Relaxed structures: La2Y3LuO9

One point defect at a time was put into La2Y3LuO9: O vacancy (site 5 of 9); H interstitial; Li interstitial. The perfect cell has 45 atoms. Its lattice was held, and the atoms relaxed.

A neutral O vacancy (site 5 of 9) in La2Y3LuO9 (P3m1), 45-atom cell, relaxed in r2SCAN:
{"group": "P31m", "cell": {"a": 6.477, "c": 17.789}, "sites": [["La", "1a", 0, 0, 0.0762], ["La", "2b", "1/3", "2/3", 0.076], ["La", "3c", 0, 0.3339, 0.2623], ["Lu", "1a", 0, 0, 0.4278], ["Lu", "2b", "1/3", "2/3", 0.4292], ["O", "1a", 0, 0, 0.2196], ["O", "1a", 0, 0, 0.8722], ["O", "2b", "1/3", "2/3", 0.2188], ["O", "2b", "1/3", "2/3", 0.553], ["O", "2b", "1/3", "2/3", 0.8729], ["O", "3c", 0, 0.3276, 0.4589], ["O", "3c", 0, 0.3334, 0.1176], ["O", "3c", 0, 0.3355, 0.7763], ["O", "3c", 0, 0.6581, 0.3503], ["O", "3c", 0, 0.6672, 0.9859], ["O", "3c", 0, 0.6758, 0.6636], ["Y", "1a", 0, 0, 0.7438], ["Y", "2b", "1/3", "2/3", 0.7454], ["Y", "3c", 0, 0.3321, 0.5852], ["Y", "3c", 0, 0.3328, 0.9056]]}

A neutral O vacancy (site 5 of 9) in La2Y3LuO9 (P3m1), 45-atom cell, relaxed in PBEsol:
{"group": "P31m", "cell": {"a": 6.442, "c": 17.571}, "sites": [["La", "1a", 0, 0, 0.9237], ["La", "2b", "1/3", "2/3", 0.9239], ["La", "3c", 0, 0.3338, 0.7382], ["Lu", "1a", 0, 0, 0.5732], ["Lu", "2b", "1/3", "2/3", 0.5715], ["O", "1a", 0, 0, 0.1272], ["O", "1a", 0, 0, 0.7813], ["O", "2b", "1/3", "2/3", 0.1266], ["O", "2b", "1/3", "2/3", 0.4468], ["O", "2b", "1/3", "2/3", 0.7818], ["O", "3c", 0, 0.3271, 0.5413], ["O", "3c", 0, 0.3334, 0.882], ["O", "3c", 0, 0.3355, 0.2235], ["O", "3c", 0, 0.6571, 0.6505], ["O", "3c", 0, 0.6672, 0.0134], ["O", "3c", 0, 0.6761, 0.3364], ["Y", "1a", 0, 0, 0.2562], ["Y", "2b", "1/3", "2/3", 0.2545], ["Y", "3c", 0, 0.3324, 0.4146], ["Y", "3c", 0, 0.3328, 0.0938]]}

A neutral H interstitial in La2Y3LuO9 (P3m1), 45-atom cell, spin-polarized, relaxed in r2SCAN:
46
Lattice="5.6092 -3.2384 0 0 -6.4769 0 0 0 -17.7885" pbc="T T T"
La 5.599 -7.686 -16.809
La 3.723 -4.366 -16.344
La 1.866 -1.127 -16.344
O 5.599 -5.565 -15.945
O 3.809 -8.632 -15.688
O 1.78 -5.393 -15.688
H 5.599 -6.469 -14.784
O 5.599 -7.2 -14.08
O 3.823 -4.352 -13.828
O 1.766 -1.114 -13.828
La 3.76 -8.559 -13.131
La 1.829 -5.32 -13.131
La 5.599 -5.349 -12.57
O 3.404 -6.355 -11.536
O 2.185 -3.116 -11.536
O 5.599 -9.67 -11.395
Lu 5.599 -7.681 -10.068
Lu 1.93 -7.48 -10.1
Lu 3.659 -4.242 -10.1
O 5.599 -5.449 -9.745
O 3.736 -8.583 -9.504
O 1.853 -5.344 -9.504
O 3.756 -4.303 -7.898
O 1.833 -1.064 -7.898
O 5.599 -7.55 -7.809
Y 5.599 -5.397 -7.386
Y 3.716 -8.62 -7.271
Y 1.873 -5.381 -7.271
O 3.68 -6.471 -5.917
O 5.599 -3.275 -5.891
O 1.91 -3.233 -5.917
Y 5.599 -7.588 -4.476
Y 3.749 -4.342 -4.536
Y 1.841 -1.104 -4.536
O 1.857 -5.406 -3.953
O 3.732 -2.168 -3.953
O 5.599 -5.458 -3.945
O 3.748 -4.355 -2.289
O 1.842 -1.117 -2.289
O 5.599 -7.601 -2.139
Y 1.924 -5.455 -1.691
Y 5.599 -5.389 -1.664
Y 3.666 -2.216 -1.691
O 3.622 -6.521 -0.272
O 1.968 -3.283 -0.272
O 5.599 -3.367 -0.248

A neutral H interstitial in La2Y3LuO9 (P3m1), 45-atom cell, spin-polarized, relaxed in PBEsol:
46
Lattice="5.579 -3.221 0 0 -6.4421 0 0 0 -17.5715" pbc="T T T"
La 5.569 -7.647 -16.604
La 3.706 -4.347 -16.144
La 1.853 -1.126 -16.144
O 5.569 -5.549 -15.699
O 3.787 -8.588 -15.498
O 1.772 -5.367 -15.498
H 5.569 -6.437 -14.606
O 5.569 -7.187 -13.873
O 3.798 -4.326 -13.674
O 1.761 -1.105 -13.674
La 3.735 -8.518 -12.98
La 1.825 -5.297 -12.98
La 5.569 -5.298 -12.439
O 3.417 -6.347 -11.405
O 2.143 -3.126 -11.405
O 5.569 -9.574 -11.297
Lu 5.569 -7.625 -9.958
Lu 1.921 -7.437 -9.983
Lu 3.638 -4.216 -9.983
O 5.569 -5.401 -9.65
O 3.713 -8.538 -9.4
O 1.847 -5.317 -9.4
O 3.724 -4.283 -7.792
O 1.835 -1.062 -7.792
O 5.569 -7.496 -7.728
Y 5.569 -5.358 -7.297
Y 3.704 -8.574 -7.181
Y 1.856 -5.353 -7.181
O 3.666 -6.438 -5.842
O 1.893 -3.217 -5.842
O 5.569 -3.246 -5.821
Y 3.725 -4.321 -4.484
Y 1.835 -1.1 -4.484
Y 5.569 -7.543 -4.421
O 1.847 -5.381 -3.902
O 5.569 -5.42 -3.892
O 3.713 -2.16 -3.902
O 3.725 -4.332 -2.252
O 1.834 -1.111 -2.252
O 5.569 -7.563 -2.099
Y 1.915 -5.428 -1.662
Y 3.645 -2.207 -1.662
Y 5.569 -5.361 -1.637
O 3.612 -6.48 -0.252
O 1.947 -3.259 -0.252
O 5.569 -3.363 -0.227

A neutral Li interstitial in La2Y3LuO9 (P3m1), 45-atom cell, spin-polarized, relaxed in r2SCAN:
{"group": "P31m", "cell": {"a": 6.477, "c": 17.789}, "sites": [["La", "3c", 0, 0.3557, 0.0727], ["La", "3c", 0, 0.6494, 0.266], ["Li", "1a", 0, 0, 0.1669], ["Lu", "3c", 0, 0.3267, 0.4307], ["O", "1a", 0, 0, 0.3563], ["O", "1a", 0, 0, 0.6639], ["O", "1a", 0, 0, 0.9774], ["O", "2b", "1/3", "2/3", 0.35], ["O", "2b", "1/3", "2/3", 0.6642], ["O", "2b", "1/3", "2/3", 0.9856], ["O", "3c", 0, 0.3093, 0.2207], ["O", "3c", 0, 0.3309, 0.5538], ["O", "3c", 0, 0.3386, 0.8712], ["O", "3c", 0, 0.6621, 0.4588], ["O", "3c", 0, 0.6695, 0.7752], ["O", "3c", 0, 0.6995, 0.1171], ["Y", "3c", 0, 0.3346, 0.7444], ["Y", "3c", 0, 0.6659, 0.5867], ["Y", "3c", 0, 0.6742, 0.904]]}

A neutral Li interstitial in La2Y3LuO9 (P3m1), 45-atom cell, spin-polarized, relaxed in PBEsol:
{"group": "P31m", "cell": {"a": 6.442, "c": 17.571}, "sites": [["La", "3c", 0, 0.3547, 0.9272], ["La", "3c", 0, 0.6492, 0.7345], ["Li", "1a", 0, 0, 0.8324], ["Lu", "3c", 0, 0.3268, 0.5701], ["O", "1a", 0, 0, 0.021], ["O", "1a", 0, 0, 0.3358], ["O", "1a", 0, 0, 0.6452], ["O", "2b", "1/3", "2/3", 0.0136], ["O", "2b", "1/3", "2/3", 0.3357], ["O", "2b", "1/3", "2/3", 0.651], ["O", "3c", 0, 0.3099, 0.7803], ["O", "3c", 0, 0.331, 0.4461], ["O", "3c", 0, 0.3381, 0.128], ["O", "3c", 0, 0.6622, 0.5419], ["O", "3c", 0, 0.6693, 0.2245], ["O", "3c", 0, 0.6962, 0.8824], ["Y", "3c", 0, 0.3345, 0.2555], ["Y", "3c", 0, 0.6658, 0.4132], ["Y", "3c", 0, 0.6738, 0.0953]]}
